Relaxed structures: Sb2Se2Te

In Sb2Se2Te, one Sb atom in 14 was replaced by As, Nb or W. All runs used one cell of 35 atoms, in which the atoms and the lattice relaxed.

As substituting for Sb in Sb2Se2Te (R-3m), 1 in 14, relaxed in r2SCAN+rVV10:
{"group": "R3", "cell": {"a": 10.886, "c": 29.778}, "sites": [["As", "3a", 0, 0, 0.9849], ["Sb", "3a", 0, 0, 0.172], ["Sb", "9b", 0.0435, 0.2384, 0.8313], ["Sb", "9b", 0.0626, 0.2451, 0.6396], ["Sb", "9b", 0.1286, 0.7025, 0.172], ["Sb", "9b", 0.1383, 0.7078, 0.9723], ["Se", "3a", 0, 0, 0.3564], ["Se", "3a", 0, 0, 0.7819], ["Se", "9b", 0.0412, 0.2181, 0.0244], ["Se", "9b", 0.0513, 0.2433, 0.4517], ["Se", "9b", 0.1425, 0.7162, 0.7862], ["Se", "9b", 0.1425, 0.7155, 0.3565], ["Te", "3a", 0, 0, 0.573], ["Te", "9b", 0.048, 0.239, 0.2383], ["Te", "9b", 0.146, 0.7125, 0.5716]]}

As substituting for Sb in Sb2Se2Te (R-3m), 1 in 14, relaxed in rVV10:
{"group": "R3", "cell": {"a": 11.141, "c": 29.458}, "sites": [["As", "3a", 0, 0, 0.6991], ["Sb", "3a", 0, 0, 0.8835], ["Sb", "9b", 0.0439, 0.2389, 0.5443], ["Sb", "9b", 0.0609, 0.2448, 0.3559], ["Sb", "9b", 0.1319, 0.7062, 0.8838], ["Sb", "9b", 0.1382, 0.7093, 0.6895], ["Se", "3a", 0, 0, 0.0747], ["Se", "3a", 0, 0, 0.4935], ["Se", "9b", 0.0431, 0.22, 0.7413], ["Se", "9b", 0.047, 0.2406, 0.1626], ["Se", "9b", 0.142, 0.7152, 0.4969], ["Se", "9b", 0.1422, 0.7153, 0.0744], ["Te", "3a", 0, 0, 0.2873], ["Te", "9b", 0.0488, 0.2389, 0.9523], ["Te", "9b", 0.1463, 0.713, 0.2863]]}

Nb substituting for Sb in Sb2Se2Te (R-3m), 1 in 14, spin-polarized, relaxed in r2SCAN+rVV10:
{"group": "R3", "cell": {"a": 10.875, "c": 29.492}, "sites": [["Nb", "3a", 0, 0, 0.314], ["Sb", "3a", 0, 0, 0.117], ["Sb", "9b", 0.0447, 0.8059, 0.9765], ["Sb", "9b", 0.0527, 0.8119, 0.7829], ["Sb", "9b", 0.1424, 0.4277, 0.1179], ["Sb", "9b", 0.1437, 0.426, 0.3115], ["Se", "3a", 0, 0, 0.5022], ["Se", "3a", 0, 0, 0.9259], ["Se", "9b", 0.0478, 0.8088, 0.5932], ["Se", "9b", 0.0484, 0.8096, 0.1676], ["Se", "9b", 0.1379, 0.4289, 0.5003], ["Se", "9b", 0.1572, 0.4462, 0.9332], ["Te", "3a", 0, 0, 0.7144], ["Te", "9b", 0.0457, 0.8161, 0.3776], ["Te", "9b", 0.1424, 0.4286, 0.7147]]}

Nb substituting for Sb in Sb2Se2Te (R-3m), 1 in 14, spin-polarized, relaxed in rVV10:
{"group": "R3", "cell": {"a": 11.183, "c": 29.069}, "sites": [["Nb", "3a", 0, 0, 0.3116], ["Sb", "3a", 0, 0, 0.1179], ["Sb", "9b", 0.0426, 0.8049, 0.975], ["Sb", "9b", 0.0525, 0.8111, 0.7854], ["Sb", "9b", 0.1427, 0.4278, 0.1202], ["Sb", "9b", 0.1462, 0.4267, 0.3091], ["Se", "3a", 0, 0, 0.5053], ["Se", "3a", 0, 0, 0.9238], ["Se", "9b", 0.047, 0.8085, 0.1704], ["Se", "9b", 0.0503, 0.8115, 0.5903], ["Se", "9b", 0.1379, 0.43, 0.5037], ["Se", "9b", 0.1633, 0.4528, 0.9307], ["Te", "3a", 0, 0, 0.7125], ["Te", "9b", 0.0448, 0.8185, 0.3772], ["Te", "9b", 0.1425, 0.4278, 0.7142]]}

W substituting for Sb in Sb2Se2Te (R-3m), 1 in 14, spin-polarized, relaxed in r2SCAN+rVV10:
{"group": "R3", "cell": {"a": 10.854, "c": 29.518}, "sites": [["Sb", "3a", 0, 0, 0.2594], ["Sb", "9b", 0.0467, 0.8071, 0.1189], ["Sb", "9b", 0.0536, 0.8137, 0.9263], ["Sb", "9b", 0.1431, 0.4255, 0.4539], ["Sb", "9b", 0.1432, 0.4269, 0.2603], ["Se", "3a", 0, 0, 0.0678], ["Se", "3a", 0, 0, 0.6447], ["Se", "9b", 0.0485, 0.8077, 0.7357], ["Se", "9b", 0.0489, 0.8097, 0.3103], ["Se", "9b", 0.1363, 0.4299, 0.6437], ["Se", "9b", 0.1631, 0.4546, 0.0773], ["Te", "3a", 0, 0, 0.8573], ["Te", "9b", 0.0446, 0.8173, 0.5193], ["Te", "9b", 0.1433, 0.4279, 0.8574], ["W", "3a", 0, 0, 0.4614]]}

W substituting for Sb in Sb2Se2Te (R-3m), 1 in 14, spin-polarized, relaxed in rVV10:
{"group": "R3", "cell": {"a": 11.147, "c": 29.108}, "sites": [["Sb", "3a", 0, 0, 0.8815], ["Sb", "9b", 0.0498, 0.2396, 0.5472], ["Sb", "9b", 0.0508, 0.2397, 0.358], ["Sb", "9b", 0.1398, 0.7117, 0.6921], ["Sb", "9b", 0.1466, 0.7195, 0.8807], ["Se", "3a", 0, 0, 0.0775], ["Se", "3a", 0, 0, 0.4951], ["Se", "9b", 0.0398, 0.2361, 0.1623], ["Se", "9b", 0.0417, 0.2077, 0.735], ["Se", "9b", 0.142, 0.7142, 0.4959], ["Se", "9b", 0.1438, 0.7171, 0.077], ["Te", "3a", 0, 0, 0.2867], ["Te", "9b", 0.0494, 0.2392, 0.9525], ["Te", "9b", 0.1535, 0.7105, 0.2906], ["W", "3a", 0, 0, 0.6849]]}
